Relaxed structures: CsCl2

Films of CsCl2 with (010) faces were cut to different thicknesses. Each has the bulk's composition, and bare surfaces. The in-plane lattice was held at the bulk's, and all atoms relaxed.

CsCl2 (C2/m), relaxed in PBEsol:
{"group": "C2/m", "cell": {"a": 20.907, "b": 4.707, "c": 4.707, "beta": 102.84}, "sites": [["Cl", "4i", 0.0535, 0.5, 0.5539], ["Cl", "4i", 0.185, 0.5, 0.6861], ["Cs", "4i", 0.1482, 0, 0.1497]]}

The (010) surface of CsCl2 (C2/m), 4.7 Å film, relaxed in PBEsol:
12
Lattice="20.3842 0.0096 0 -0.0175 4.7072 0 0 0 15.3532" pbc="T T F"
Cl 3.823 2.357 6.383
Cl 16.543 2.36 6.383
Cl 1.075 2.353 6.679
Cl 19.291 2.364 6.679
Cs 7.084 2.358 6.987
Cs 13.282 2.359 6.987
Cs 17.285 0.009 8.366
Cs 3.082 4.708 8.366
Cl 9.108 0.005 8.675
Cl 11.259 4.712 8.675
Cl 14.024 0.008 8.971
Cl 6.342 4.709 8.971

The (010) surface of CsCl2 (C2/m), 7.1 Å film, relaxed in PBEsol:
18
Lattice="20.3842 0.0096 0 -0.0175 4.7072 0 0 0 17.7064" pbc="T T F"
Cs 13.607 2.331 6.603
Cl 1.053 2.352 6.636
Cl 3.774 2.351 6.643
Cs 6.76 2.386 6.603
Cl 16.592 2.366 6.643
Cl 19.314 2.365 6.636
Cl 6.442 0.031 8.853
Cl 9.095 0.013 8.853
Cs 17.768 0.013 8.853
Cs 2.599 4.704 8.853
Cl 11.272 4.704 8.853
Cl 13.925 4.686 8.853
Cs 13.607 2.331 11.103
Cl 1.053 2.352 11.07
Cl 3.774 2.351 11.063
Cs 6.76 2.386 11.103
Cl 16.592 2.366 11.063
Cl 19.314 2.365 11.07

The (010) surface of CsCl2 (C2/m), 9.4 Å film, relaxed in PBEsol:
24
Lattice="20.3842 0.0096 0 -0.0175 4.7072 0 0 0 20.0596" pbc="T T F"
Cl 3.815 2.364 6.398
Cl 16.552 2.353 6.398
Cl 1.063 2.356 6.48
Cl 19.303 2.361 6.48
Cs 6.891 2.353 6.959
Cs 13.476 2.364 6.959
Cs 2.822 0.006 8.448
Cs 17.545 4.711 8.448
Cl 11.292 0.006 8.818
Cl 9.075 4.711 8.818
Cl 13.953 0.011 9.115
Cl 6.414 4.705 9.115
Cl 3.752 2.36 10.944
Cl 16.614 2.357 10.944
Cl 1.091 2.355 11.242
Cl 19.276 2.362 11.242
Cs 7.361 2.353 11.611
Cs 13.005 2.364 11.611
Cs 3.292 0.005 13.1
Cs 17.074 4.712 13.1
Cl 11.264 0.007 13.58
Cl 9.102 4.71 13.58
Cl 14.015 0.015 13.661
Cl 6.351 4.702 13.661

The (010) surface of CsCl2 (C2/m), 11.8 Å film, relaxed in PBEsol:
30
Lattice="20.3842 0.0096 0 -0.0175 4.7072 0 0 0 22.4128" pbc="T T F"
Cl 16.583 2.35 6.613
Cl 3.784 2.367 6.613
Cs 6.835 2.357 6.623
Cs 13.531 2.359 6.623
Cl 1.059 2.357 6.697
Cl 19.308 2.36 6.697
Cl 9.096 0.005 8.568
Cl 11.27 4.712 8.568
Cs 2.776 0.009 8.757
Cl 6.439 0.004 8.813
Cl 13.928 4.713 8.813
Cs 17.59 4.708 8.757
Cl 1.077 2.357 11.206
Cl 3.746 2.365 11.206
Cs 6.97 2.36 11.206
Cs 13.397 2.357 11.206
Cl 16.621 2.351 11.206
Cl 19.29 2.36 11.206
Cl 6.439 0.004 13.6
Cl 13.928 4.713 13.6
Cs 2.776 0.009 13.656
Cs 17.59 4.708 13.656
Cl 9.096 0.005 13.845
Cl 11.27 4.712 13.845
Cl 1.059 2.357 15.716
Cl 19.308 2.36 15.716
Cl 16.583 2.35 15.8
Cl 3.784 2.367 15.8
Cs 6.835 2.357 15.789
Cs 13.531 2.359 15.789
